Relaxed structures: RbZnI3

Films of RbZnI3 with (001) faces were cut to different thicknesses. Each has the bulk's composition, and bare surfaces. Indices refer to the conventional cell of the ordered crystal (C2/m). The in-plane lattice was held at the bulk's, and all atoms relaxed.

The (001) surface of RbZnI3 (C2/m), 5.8 Å film, relaxed in HSE06:
10
Lattice="8.7538 -0.1286 0 -1.9632 8.5318 0 0 0 15.9047" pbc="T T F"
I 4.242 3.517 6.36
I 0.03 3.013 6.461
I 3.851 7.741 6.461
Rb 0.164 6.812 6.938
Zn 2.126 2.99 7.952
Zn 4.313 5.697 7.952
Rb 6.274 1.875 8.967
I 2.588 0.946 9.444
I 6.408 5.674 9.444
I 2.197 5.17 9.544

The (001) surface of RbZnI3 (C2/m), 5.8 Å film, relaxed in PBEsol:
10
Lattice="8.4326 0.0009 0 -1.7692 8.2449 0 0 0 15.9047" pbc="T T F"
I 4.2 3.421 6.397
I 0.027 2.91 6.45
I 3.823 7.608 6.45
Rb 0.186 6.665 6.873
Zn 2.091 2.93 7.952
Zn 4.237 5.586 7.952
Rb 6.142 1.852 9.032
I 2.505 0.908 9.454
I 2.128 5.096 9.508
I 6.301 5.606 9.454

The (001) surface of RbZnI3 (C2/m), 5.8 Å film, relaxed in r2SCAN:
10
Lattice="8.6085 -0.0235 0 -1.83 8.4118 0 0 0 15.9047" pbc="T T F"
I 0.059 2.965 6.441
I 4.269 3.483 6.393
I 3.892 7.708 6.441
Rb 0.158 6.805 6.868
Zn 2.134 2.991 7.952
Zn 4.302 5.674 7.952
Rb 6.278 1.86 9.037
I 2.544 0.957 9.463
I 2.167 5.182 9.511
I 6.377 5.7 9.463

The (001) surface of RbZnI3 (C2/m), 11.7 Å film, relaxed in HSE06:
20
Lattice="8.7538 -0.1286 0 -1.9632 8.5318 0 0 0 21.7455" pbc="T T F"
I -0.004 2.963 6.34
I 4.287 3.481 6.335
I 3.893 7.786 6.34
Rb 0.146 6.828 6.67
Zn 2.094 2.982 7.815
Zn 4.315 5.73 7.815
Rb 6.376 1.793 9.124
I 2.557 0.899 9.281
I 2.121 5.231 9.299
I 6.448 5.715 9.281
I 4.141 3.599 12.446
I -0.186 3.115 12.465
I 3.706 7.931 12.465
Rb -0.113 7.037 12.621
Zn 1.948 3.1 13.931
Zn 4.169 5.848 13.931
Rb 6.117 2.002 15.075
I 2.37 1.044 15.405
I 1.976 5.349 15.411
I 6.267 5.867 15.405

The (001) surface of RbZnI3 (C2/m), 11.7 Å film, relaxed in PBEsol:
20
Lattice="8.4326 0.0009 0 -1.7692 8.2449 0 0 0 21.7455" pbc="T T F"
I -0.014 2.869 6.448
I 3.856 7.657 6.448
I 4.224 3.402 6.501
Rb 0.144 6.699 6.75
Zn 2.041 2.939 7.948
Zn 4.219 5.633 7.948
Rb 6.246 1.768 9.255
I 2.487 0.877 9.413
I 2.043 5.164 9.406
I 6.328 5.631 9.413
I -0.167 3.021 12.332
I 4.117 3.488 12.339
I 3.674 7.775 12.332
Rb -0.085 6.884 12.49
Zn 1.942 3.019 13.798
Zn 4.119 5.713 13.798
Rb 6.017 1.953 14.995
I 1.936 5.25 15.245
I 2.305 0.995 15.297
I 6.174 5.783 15.297

The (001) surface of RbZnI3 (C2/m), 11.7 Å film, relaxed in r2SCAN:
20
Lattice="8.6085 -0.0235 0 -1.83 8.4118 0 0 0 21.7455" pbc="T T F"
I 0.011 2.922 6.394
I 4.287 3.469 6.445
I 3.924 7.764 6.394
Rb 0.11 6.844 6.683
Zn 2.081 2.998 7.896
Zn 4.284 5.725 7.896
Rb 6.358 1.795 9.247
I 2.51 0.92 9.37
I 2.079 5.253 9.352
I 6.406 5.741 9.37
I -0.142 3.063 12.375
I 4.185 3.551 12.394
I 3.754 7.884 12.375
Rb -0.094 7.009 12.499
Zn 1.98 3.079 13.849
Zn 4.184 5.806 13.849
Rb 6.154 1.96 15.063
I 1.977 5.335 15.301
I 2.34 1.04 15.351
I 6.253 5.882 15.351

The (001) surface of RbZnI3 (C2/m), 17.5 Å film, relaxed in HSE06:
30
Lattice="8.7538 -0.1286 0 -1.9632 8.5318 0 0 0 27.5863" pbc="T T F"
I 0.021 2.938 6.312
I 4.315 3.459 6.316
I 3.922 7.766 6.312
Rb 0.172 6.806 6.641
Zn 2.116 2.963 7.788
Zn 4.338 5.712 7.788
Rb 6.42 1.758 9.122
I 2.585 0.873 9.246
I 6.48 5.693 9.246
I 2.152 5.206 9.281
I -0.211 3.059 12.336
I 3.756 7.968 12.336
I 4.198 3.553 12.441
Rb -0.171 7.084 12.386
Zn 1.919 3.095 13.793
Zn 4.167 5.877 13.793
I 1.889 5.419 15.146
I 2.331 1.005 15.25
Rb 6.258 1.888 15.2
I 6.298 5.914 15.25
I -0.393 3.279 18.341
I 3.934 3.766 18.305
I 3.502 8.099 18.341
Rb -0.333 7.214 18.464
Zn 1.749 3.26 19.798
Zn 3.97 6.009 19.798
Rb 5.915 2.166 20.946
I 2.164 1.206 21.275
I 1.772 5.513 21.271
I 6.066 6.034 21.275

The (001) surface of RbZnI3 (C2/m), 17.5 Å film, relaxed in PBEsol:
30
Lattice="8.4326 0.0009 0 -1.7692 8.2449 0 0 0 27.5863" pbc="T T F"
I 0.065 2.821 6.427
I 3.919 7.59 6.427
I 4.297 3.343 6.483
Rb 0.228 6.631 6.749
Zn 2.115 2.889 7.933
Zn 4.283 5.572 7.933
Rb 6.32 1.708 9.221
I 2.565 0.825 9.395
I 2.129 5.094 9.416
I 6.395 5.565 9.395
I -0.172 2.968 12.299
I 3.725 7.791 12.299
Rb -0.193 6.971 12.417
I 4.165 3.45 12.464
Zn 1.906 3.044 13.793
Zn 4.087 5.744 13.793
I 1.829 5.338 15.123
Rb 6.187 1.816 15.169
I 2.268 0.996 15.287
I 6.165 5.819 15.287
I -0.402 3.222 18.191
I 3.864 3.693 18.17
I 3.428 7.963 18.191
Rb -0.327 7.079 18.365
Zn 1.71 3.216 19.653
Zn 3.878 5.898 19.653
Rb 5.765 2.156 20.838
I 1.696 5.445 21.104
I 2.075 1.197 21.159
I 5.928 5.966 21.159

The (001) surface of RbZnI3 (C2/m), 17.5 Å film, relaxed in r2SCAN:
30
Lattice="8.6085 -0.0235 0 -1.83 8.4118 0 0 0 27.5863" pbc="T T F"
I 0.038 2.903 6.348
I 3.948 7.741 6.348
I 4.312 3.448 6.385
Rb 0.163 6.801 6.64
Zn 2.111 2.976 7.844
Zn 4.312 5.699 7.844
Rb 6.377 1.78 9.194
I 2.552 0.897 9.312
I 2.125 5.216 9.321
I 6.438 5.705 9.312
I -0.172 3.024 12.316
I 3.786 7.922 12.316
I 4.206 3.534 12.444
Rb -0.147 7.052 12.364
Zn 1.935 3.095 13.793
Zn 4.158 5.847 13.793
I 1.887 5.408 15.143
Rb 6.24 1.891 15.222
I 2.307 1.021 15.271
I 6.265 5.919 15.271
I -0.345 3.238 18.275
I 3.968 3.727 18.265
I 3.541 8.046 18.275
Rb -0.284 7.163 18.392
Zn 1.781 3.243 19.743
Zn 3.982 5.966 19.743
Rb 5.93 2.141 20.947
I 2.144 1.201 21.238
I 1.781 5.494 21.202
I 6.054 6.04 21.238
